Relaxed structures: GaAlNAs

A uniaxial stress strained GaAlNAs along [1-100]. Positive strain is tensile. Indices refer to the conventional cell of the ordered crystal (P3m1). The atoms and the rest of the lattice relaxed, so that the only stress is the imposed one.

GaAlNAs (P3m1), +1.5% uniaxial strain along [1-100], relaxed in PBEsol (VASP):
{"group": "Cm", "cell": {"a": 6.268, "b": 3.54, "c": 5.979, "beta": 90.13}, "sites": [["Al", "2a", 0.0004, 0, 0.5555], ["As", "2a", 0.3292, 0, 0.3663], ["Ga", "2a", 0.3361, 0, 0.958], ["N", "2a", 0.001, 0, 0.8701]]}

GaAlNAs (P3m1), +3% uniaxial strain along [1-100], relaxed in PBEsol (VASP):
{"group": "Cm", "cell": {"a": 6.361, "b": 3.508, "c": 5.969, "beta": 90.22}, "sites": [["Al", "2a", 0.0009, 0, 0.5552], ["As", "2a", 0.3247, 0, 0.3667], ["Ga", "2a", 0.3396, 0, 0.958], ["N", "2a", 0.0014, 0, 0.87]]}

GaAlNAs (P3m1), +4.5% uniaxial strain along [1-100], relaxed in PBEsol (VASP):
{"group": "Cm", "cell": {"a": 6.453, "b": 3.483, "c": 5.959, "beta": 90.28}, "sites": [["Al", "2a", 0.0007, 0, 0.5547], ["As", "2a", 0.3209, 0, 0.3671], ["Ga", "2a", 0.3442, 0, 0.9583], ["N", "2a", 0.0009, 0, 0.8699]]}

GaAlNAs (P3m1), +4.5% uniaxial strain along [1-100], other dimensions held, relaxed in PBEsol (VASP):
{"group": "Cm", "cell": {"a": 6.453, "b": 3.565, "c": 5.99, "beta": 90.0}, "sites": [["Al", "2a", 0.0004, 0, 0.4461], ["As", "2a", 0.3254, 0, 0.631], ["Ga", "2a", 0.3414, 0, 0.0417], ["N", "2a", 0.4994, 0.5, 0.1312]]}
